Zr2MnPt9 (P4/mmm)

The starting structure is a calculated one from the Alexandria database (agm005843270).

Method
r2SCAN: meta-GGA DFT (our DFT code), gave the structure
HSE06: hybrid DFT (our DFT code), relaxed for itself
PBEsol: plane-wave DFT (our DFT code), relaxed for itself
SevenNet-l3i5: machine-learned potential, relaxed for itself

Computing times, on virtual CPUs of a shared AMD EPYC server
Method | k-points | One run
r2SCAN (our DFT code) | 8×8×3 | 2.1 min on 1 CPU
PBEsol (our DFT code) | 8×8×3 | 79 s on 1 CPU
r2SCAN+SOC (VASP) | 8×8×3 | not given
rSCAN (VASP) | 8×8×3 | not given
HSE06 (our DFT code) | 8×8×3 | 68 s on 16 CPUs
HISS (our DFT code) | 8×8×3 | 60 s on 16 CPUs
SevenNet-l3i5 | n/a | under 1 s on 1 CPU
PBEsol+DMFT (w2dynamics) | 10×10×4 | not given
One run is the wall time to compute the 12-atom cell from scratch, at fixed geometry with those k-points, plus any analysis of its bands, orbitals and charges, which differs between methods. DMFT's k-points and times are for primitive cells, which can have fewer atoms, and one run covers its bands and all the iterations of its loop.

The formation energy's elemental references include antiferromagnetic fcc Mn. HSE06 tends to make a metal's bands too wide and its moments too large, so a GGA is often nearer to measurement. The density of states is a broadened average over interpolated bands, and can be 20% or more from the value at the Fermi level itself. Bulk Zr2MnPt9 was computed with parallel spins. At its relaxed geometry under PBEsol, the lower of two antiparallel starts ends within 15 meV per magnetic atom, so the true order is left open.

Properties
Property | r2SCAN | HSE06 | PBEsol | SevenNet-l3i5
Formation energy (eV/atom) | −0.928 | −1.039 | −0.816 | −0.803
Spin moment per atom (μB) | 0.41 | 0.48 | 0.37 | n/a
Volume per atom (Å³) | 15.85 | 15.78 | 15.51 | 16.33
Bulk modulus (GPa) | 234 | n/a | 247 | 212
Density of states within 0.4 eV of E_F (states/eV per atom) | 0.51 | 0.38 | 0.53 | n/a
Shear modulus (GPa) | 97 | n/a | 105 | 66
Debye temperature from elasticity (K) | 313 | n/a | 324 | 260
Highest phonon at Γ (cm⁻¹) | n/a | n/a | 215 | 210

It has no band gap in r2SCAN, and the states at the Fermi level are mainly Pt d. It has none in HSE06 or HISS either. Dynamical mean-field theory (PBEsol+DMFT in w2dynamics; U = 6 eV and J = 0.76 eV on Mn d) describes the paramagnet at 600 K. Such results depend on U and J. The paramagnet is a metal whose carriers scatter off the localised d electrons of Mn, so no mass enhancement is given. It has unscreened d moments of up to 4.2 μB.

Stability
At 0 K, PBEsol finds no imaginary vibration at the zone centre.

Structure
Tetragonal, P4/mmm (No. 123), with a = 3.995 Å, c = 11.919 Å
Mn 1a (0, 0, 0)
Zr 2g (0, 0, 0.3274)
Pt 1c (1/2, 1/2, 0), 2e (0, 1/2, 1/2), 2h (1/2, 1/2, 0.3319), 4i (0, 1/2, 0.1632)